Relaxed structures from a DFT study of interstitial H in ZnO (P63mc)

They can include metastable forms and reference structures, such as a clean host or a free molecule. Learned potentials proposed many of the starting structures, and made any amorphous part.

A periodic cell (HO36Zn36, charge +1), relaxed in DD-RSH-CAM:
73
Lattice="9.7064 0 0 4.8532 8.406 0 0 0 10.4233" pbc="T T T"
Zn 8.083 4.667 -0.001
H 9.779 2.114 1.291
O 3.219 1.881 1.972
O 6.477 1.883 1.969
O 4.846 4.685 1.958
O 8.092 4.683 1.984
O 11.306 4.682 1.983
O 6.46 7.503 1.975
O 9.7 7.488 1.965
O 12.942 7.505 1.971
O 9.717 1.932 2.217
Zn 4.849 0.948 2.577
Zn 3.233 3.757 2.59
Zn 6.458 3.758 2.589
Zn 4.847 6.544 2.586
Zn 8.082 6.561 2.583
Zn 11.32 6.563 2.582
Zn 1.703 0.9 2.689
Zn 8.009 0.912 2.663
Zn 9.698 3.907 2.751
O 4.849 0.944 4.553
O 1.608 0.953 4.646
O 8.096 0.956 4.627
O 3.233 3.755 4.564
O 6.464 3.757 4.564
O 4.85 6.547 4.559
O 8.089 6.555 4.56
O 11.316 6.556 4.558
O 9.702 3.757 4.689
Zn 3.26 1.899 5.192
Zn 6.444 1.898 5.182
Zn 4.848 4.685 5.2
Zn 8.05 4.707 5.216
Zn 11.355 4.707 5.216
Zn 6.466 7.457 5.192
Zn 9.703 7.488 5.201
Zn 12.94 7.462 5.182
Zn 9.703 1.884 5.28
O 3.253 1.89 7.164
O 6.428 1.891 7.156
O 4.843 4.675 7.178
O 8.053 4.688 7.186
O 11.338 4.686 7.186
O 6.464 7.439 7.165
O 12.928 7.439 7.156
O 9.696 7.476 7.185
O 9.694 1.865 7.334
Zn 1.709 0.878 7.71
Zn 7.97 0.876 7.702
Zn 9.695 3.841 7.737
Zn 4.842 0.935 7.815
Zn 3.238 3.746 7.82
Zn 6.447 3.744 7.817
Zn 4.841 6.531 7.81
Zn 8.083 6.544 7.826
Zn 11.309 6.544 7.822
Zn 9.686 1.828 9.59
O 1.643 0.916 9.728
O 8.031 0.907 9.716
O 4.843 0.941 9.791
O 3.223 3.739 9.796
O 6.469 3.74 9.793
O 9.699 3.733 9.767
O 8.082 6.535 9.802
O 11.314 6.533 9.798
O 4.846 6.551 9.788
Zn 3.229 1.876 10.413
Zn 6.458 1.877 10.41
Zn 4.846 4.678 10.404
Zn 11.316 4.668 10.422
Zn 6.464 7.472 10.415
Zn 9.7 7.479 10.41
Zn 12.933 7.467 10.411

A periodic cell (HO36Zn36, net moment 1 μB), relaxed in DD-RSH-CAM:
73
Lattice="9.7064 0 0 4.8532 8.406 0 0 0 10.4233" pbc="T T T"
Zn 4.859 4.664 -0.001
H 0.006 0 0.853
O 3.239 1.867 1.981
O 6.475 1.867 1.981
O 9.71 1.891 1.996
O 4.857 4.67 1.981
O 8.092 4.669 1.978
O 11.329 4.669 1.978
O 6.496 7.459 1.996
O 9.71 7.472 1.978
O 12.925 7.459 1.996
Zn 1.623 0.934 2.607
Zn 4.857 0.932 2.604
Zn 8.091 0.933 2.607
Zn 3.238 3.735 2.604
Zn 6.475 3.735 2.604
Zn 9.71 3.751 2.615
Zn 4.856 6.535 2.607
Zn 8.106 6.529 2.615
Zn 11.314 6.529 2.615
O 1.624 0.935 4.585
O 4.858 0.934 4.584
O 8.093 0.935 4.585
O 3.24 3.736 4.584
O 6.476 3.736 4.584
O 9.711 3.741 4.594
O 4.858 6.537 4.585
O 8.098 6.536 4.594
O 11.326 6.536 4.594
Zn 3.243 1.87 5.208
Zn 6.474 1.87 5.208
Zn 9.712 1.871 5.205
Zn 4.859 4.669 5.208
Zn 8.092 4.67 5.216
Zn 11.332 4.67 5.216
Zn 6.478 7.472 5.205
Zn 9.712 7.475 5.216
Zn 12.946 7.472 5.205
O 3.243 1.869 7.186
O 6.47 1.869 7.186
O 9.71 1.871 7.185
O 4.857 4.664 7.186
O 8.091 4.668 7.195
O 11.329 4.668 7.195
O 6.478 7.469 7.185
O 9.71 7.472 7.195
O 12.942 7.469 7.185
Zn 1.623 0.934 7.8
Zn 4.856 0.934 7.818
Zn 8.089 0.934 7.8
Zn 3.24 3.734 7.818
Zn 6.472 3.734 7.818
Zn 9.709 3.735 7.816
Zn 4.856 6.534 7.8
Zn 8.092 6.537 7.816
Zn 11.327 6.537 7.816
O 1.643 0.946 9.776
O 4.858 0.932 9.799
O 8.073 0.946 9.776
O 3.239 3.737 9.799
O 6.478 3.737 9.799
O 9.711 3.735 9.798
O 4.859 6.515 9.776
O 8.093 6.539 9.798
O 11.331 6.539 9.798
Zn 3.246 1.872 10.422
Zn 6.471 1.872 10.422
Zn 9.712 1.874 10.413
Zn 8.094 4.671 10.421
Zn 11.329 4.671 10.421
Zn 6.482 7.47 10.413
Zn 9.712 7.472 10.421
Zn 12.943 7.47 10.413

A periodic cell (HO36Zn36, charge -1), relaxed in DD-RSH-CAM:
73
Lattice="9.7064 0 0 4.8532 8.406 0 0 0 10.4233" pbc="T T T"
Zn 9.712 1.742 0.037
Zn 8.097 4.673 0
Zn 11.324 4.671 0
Zn 6.365 7.537 0.037
Zn 9.709 7.467 0
Zn 13.052 7.532 0.033
H 0.007 0.001 0.706
O 3.24 1.867 1.981
O 6.479 1.866 1.981
O 4.858 4.674 1.981
O 8.095 4.67 1.985
O 11.327 4.67 1.985
O 9.71 7.47 1.985
O 9.713 1.945 2.076
O 6.543 7.435 2.076
O 12.879 7.433 2.069
Zn 1.6 0.921 2.584
Zn 4.859 0.926 2.593
Zn 8.12 0.918 2.581
Zn 3.235 3.74 2.593
Zn 6.481 3.738 2.593
Zn 9.71 3.775 2.64
Zn 8.127 6.516 2.639
Zn 11.293 6.517 2.637
Zn 4.857 6.568 2.581
O 1.63 0.939 4.581
O 4.861 0.924 4.575
O 8.092 0.938 4.579
O 3.233 3.744 4.575
O 6.488 3.743 4.575
O 9.713 3.762 4.625
O 4.86 6.535 4.579
O 8.116 6.527 4.624
O 11.309 6.527 4.623
Zn 3.249 1.873 5.184
Zn 6.475 1.872 5.182
Zn 9.714 1.876 5.176
Zn 4.861 4.668 5.182
Zn 6.484 7.471 5.175
Zn 12.943 7.471 5.175
Zn 8.093 4.67 5.254
Zn 11.334 4.67 5.253
Zn 9.713 7.476 5.253
O 3.259 1.879 7.152
O 6.452 1.878 7.151
O 9.708 1.872 7.153
O 4.855 4.643 7.15
O 8.093 4.67 7.232
O 11.323 4.669 7.231
O 6.478 7.467 7.152
O 9.707 7.467 7.231
O 12.936 7.466 7.152
Zn 1.632 0.939 7.761
Zn 4.855 0.94 7.824
Zn 8.078 0.938 7.761
Zn 3.245 3.73 7.824
Zn 6.464 3.729 7.824
Zn 4.854 6.522 7.76
Zn 9.707 3.709 7.862
Zn 8.068 6.548 7.862
Zn 11.345 6.547 7.862
O 1.709 0.985 9.694
O 8.007 0.98 9.693
O 4.854 6.439 9.692
O 4.859 0.932 9.798
O 3.239 3.738 9.799
O 6.477 3.737 9.799
O 9.71 3.691 9.836
O 8.053 6.561 9.836
O 11.363 6.558 9.836
Zn 3.252 1.875 10.416
Zn 6.467 1.873 10.416
Zn 4.859 4.66 10.417

A periodic cell (HO36Zn36, net moment 1 μB), relaxed in DD-RSH-CAM:
73
Lattice="9.7064 0 0 4.8532 8.406 0 0 0 10.4233" pbc="T T T"
H 8.577 2.476 1.599
O 9.399 2.044 1.856
O 3.233 1.873 1.968
O 6.509 1.862 1.973
O 4.87 4.657 1.974
O 8.103 4.652 1.971
O 11.356 4.672 1.966
O 12.954 7.433 1.967
O 6.463 7.468 1.967
O 9.706 7.474 1.98
Zn 4.875 0.94 2.591
Zn 3.258 3.742 2.612
Zn 6.469 3.736 2.619
Zn 4.859 6.508 2.612
Zn 8.094 6.52 2.593
Zn 11.323 6.532 2.599
Zn 1.809 0.82 2.678
Zn 7.974 0.782 2.718
Zn 9.763 3.897 2.7
O 1.607 0.94 4.581
O 4.852 0.938 4.566
O 8.089 0.917 4.635
O 3.241 3.736 4.584
O 6.48 3.731 4.588
O 9.717 3.743 4.625
O 4.856 6.532 4.585
O 8.085 6.541 4.569
O 11.325 6.538 4.575
Zn 3.25 1.879 5.222
Zn 6.457 1.873 5.23
Zn 9.702 1.873 5.238
Zn 4.862 4.665 5.218
Zn 8.079 4.683 5.226
Zn 11.351 4.684 5.236
Zn 12.945 7.437 5.242
Zn 6.468 7.456 5.224
Zn 9.707 7.475 5.202
O 3.245 1.868 7.189
O 6.47 1.867 7.197
O 9.716 1.864 7.212
O 4.864 4.664 7.191
O 8.089 4.673 7.194
O 11.341 4.674 7.199
O 6.476 7.465 7.19
O 9.711 7.471 7.18
O 12.948 7.455 7.204
Zn 1.64 0.922 7.793
Zn 4.857 0.925 7.814
Zn 8.081 0.919 7.789
Zn 3.248 3.736 7.818
Zn 6.476 3.733 7.821
Zn 9.714 3.752 7.789
Zn 4.861 6.526 7.821
Zn 8.098 6.539 7.813
Zn 11.321 6.539 7.824
O 1.649 0.918 9.787
O 4.861 0.926 9.795
O 8.092 0.921 9.773
O 3.249 3.733 9.796
O 6.489 3.726 9.8
O 9.719 3.745 9.772
O 4.864 6.528 9.798
O 8.1 6.538 9.794
O 11.329 6.537 9.801
Zn 9.739 1.855 10.218
Zn 3.256 1.872 10.401
Zn 6.474 1.855 10.396
Zn 4.87 4.661 10.416
Zn 8.101 4.677 10.399
Zn 11.34 4.669 10.403
Zn 6.479 7.455 10.401
Zn 9.715 7.468 10.42
Zn 12.953 7.463 10.403
